Relaxed structures: Zr3Nb3N4O6

In Zr3Nb3N4O6, every Zr atom was replaced by Ge or Hf. Each began in the structure of Zr3Nb3N4O6, and the atoms and the lattice relaxed within its symmetry.

Zr3Nb3N4O6 (Amm2), relaxed in r2SCAN (VASP):
{"group": "Amm2", "cell": {"a": 10.522, "b": 4.018, "c": 10.311}, "sites": [["N", "4c", 0.1728, 0, 0.6966], ["N", "4c", 0.3436, 0, 0.3197], ["Nb", "2b", 0.5, 0, 0.1903], ["Nb", "4c", 0.3062, 0, 0.8531], ["O", "2a", 0, 0, 0.2478], ["O", "2b", 0.5, 0, 0.7338], ["O", "4c", 0.1421, 0, 0.9526], ["O", "4c", 0.3749, 0, 0.042], ["Zr", "2a", 0, 0, 0.8034], ["Zr", "4c", 0.2049, 0, 0.1483]]}

Zr3Nb3N4O6 (Amm2), relaxed in PBEsol (VASP):
{"group": "Amm2", "cell": {"a": 10.428, "b": 4.019, "c": 10.215}, "sites": [["N", "4c", 0.1742, 0, 0.6957], ["N", "4c", 0.3425, 0, 0.322], ["Nb", "2b", 0.5, 0, 0.1922], ["Nb", "4c", 0.3069, 0, 0.8529], ["O", "2a", 0, 0, 0.2457], ["O", "2b", 0.5, 0, 0.7344], ["O", "4c", 0.1413, 0, 0.9523], ["O", "4c", 0.3763, 0, 0.0417], ["Zr", "2a", 0, 0, 0.8014], ["Zr", "4c", 0.2052, 0, 0.1485]]}

Ge3Nb3N4O6 (Amm2), relaxed in PBEsol (VASP):
{"group": "Amm2", "cell": {"a": 9.726, "b": 3.934, "c": 9.747}, "sites": [["Ge", "2a", 0, 0, 0.8117], ["Ge", "4c", 0.1763, 0, 0.1442], ["N", "4c", 0.1648, 0, 0.6934], ["N", "4c", 0.3056, 0, 0.3072], ["Nb", "2b", 0.5, 0, 0.2097], ["Nb", "4c", 0.3237, 0, 0.8556], ["O", "2a", 0, 0, 0.2597], ["O", "2b", 0.5, 0, 0.7083], ["O", "4c", 0.131, 0, 0.9549], ["O", "4c", 0.3583, 0, 0.05]]}

Hf3Nb3N4O6 (Amm2), unstable to distortion according to a learned potential, relaxed in PBEsol (VASP):
{"group": "Amm2", "cell": {"a": 10.388, "b": 4.017, "c": 10.129}, "sites": [["Hf", "2a", 0, 0, 0.8012], ["Hf", "4c", 0.1964, 0, 0.1405], ["N", "4c", 0.1743, 0, 0.6927], ["N", "4c", 0.3242, 0, 0.3092], ["Nb", "2b", 0.5, 0, 0.2026], ["Nb", "4c", 0.3118, 0, 0.8486], ["O", "2a", 0, 0, 0.2417], ["O", "2b", 0.5, 0, 0.7876], ["O", "4c", 0.1358, 0, 0.9505], ["O", "4c", 0.3703, 0, 0.0419]]}

Ge3Nb3N4O6 (Amm2), held on the lattice of Zr3Nb3N4O6, relaxed in r2SCAN (VASP):
{"group": "Amm2", "cell": {"a": 10.519, "b": 4.019, "c": 10.312}, "sites": [["Ge", "2a", 0, 0, 0.8212], ["Ge", "4c", 0.1687, 0, 0.1616], ["N", "4c", 0.1543, 0, 0.7102], ["N", "4c", 0.3251, 0, 0.2903], ["Nb", "2b", 0.5, 0, 0.1746], ["Nb", "4c", 0.3004, 0, 0.8548], ["O", "2a", 0, 0, 0.2817], ["O", "2b", 0.5, 0, 0.7286], ["O", "4c", 0.1345, 0, 0.9522], ["O", "4c", 0.3761, 0, 0.0278]]}

Ge3Nb3N4O6 (Amm2), held on the lattice of Zr3Nb3N4O6, relaxed in PBEsol (VASP):
{"group": "Amm2", "cell": {"a": 10.426, "b": 4.019, "c": 10.218}, "sites": [["Ge", "2a", 0, 0, 0.816], ["Ge", "4c", 0.172, 0, 0.1566], ["N", "4c", 0.1583, 0, 0.7066], ["N", "4c", 0.3272, 0, 0.295], ["Nb", "2b", 0.5, 0, 0.182], ["Nb", "4c", 0.3037, 0, 0.8556], ["O", "2a", 0, 0, 0.2743], ["O", "2b", 0.5, 0, 0.7332], ["O", "4c", 0.1354, 0, 0.9516], ["O", "4c", 0.3746, 0, 0.0318]]}
